Relaxed structures: HfS2

Sheets with different numbers of (0001) layers were taken from layered HfS2, stacked as in the bulk. Each sheet stands free in vacuum, and its atoms and in-plane lattice relaxed.

HfS2 (P-3m1), relaxed in rev-vdW-DF2 (Quantum ESPRESSO):
{"group": "P-3m1", "cell": {"a": 3.626, "c": 5.855}, "sites": [["Hf", "1a", 0, 0, 0], ["S", "2d", "1/3", "2/3", 0.2482]]}

A sheet of HfS2 (P-3m1), 1 layer, relaxed in rev-vdW-DF2 (Quantum ESPRESSO):
3
Lattice="3.6329 0 0 -1.8165 3.1462 0 0 0 15.9051" pbc="T T F"
S 1.816 1.049 6.504
Hf 0 0 7.953
S 0 2.097 9.401

A sheet of HfS2 (P-3m1), 2 layers, relaxed in rev-vdW-DF2 (Quantum ESPRESSO):
6
Lattice="3.6298 0 0 -1.8149 3.1435 0 0 0 21.7494" pbc="T T F"
S 1.815 1.048 6.485
Hf 0 0 7.935
S 0 2.096 9.387
S 1.815 1.048 12.362
Hf 0 0 13.814
S 0 2.096 15.264

A sheet of HfS2 (P-3m1), 3 layers, relaxed in rev-vdW-DF2 (Quantum ESPRESSO):
9
Lattice="3.629 0 0 -1.8145 3.1428 0 0 0 27.5937" pbc="T T F"
S 1.815 1.048 6.487
Hf 0 0 7.937
S 0 2.095 9.389
S 1.815 1.048 12.345
Hf 0 0 13.797
S 0 2.095 15.249
S 1.815 1.048 18.205
Hf 0 0 19.656
S 0 2.095 21.107
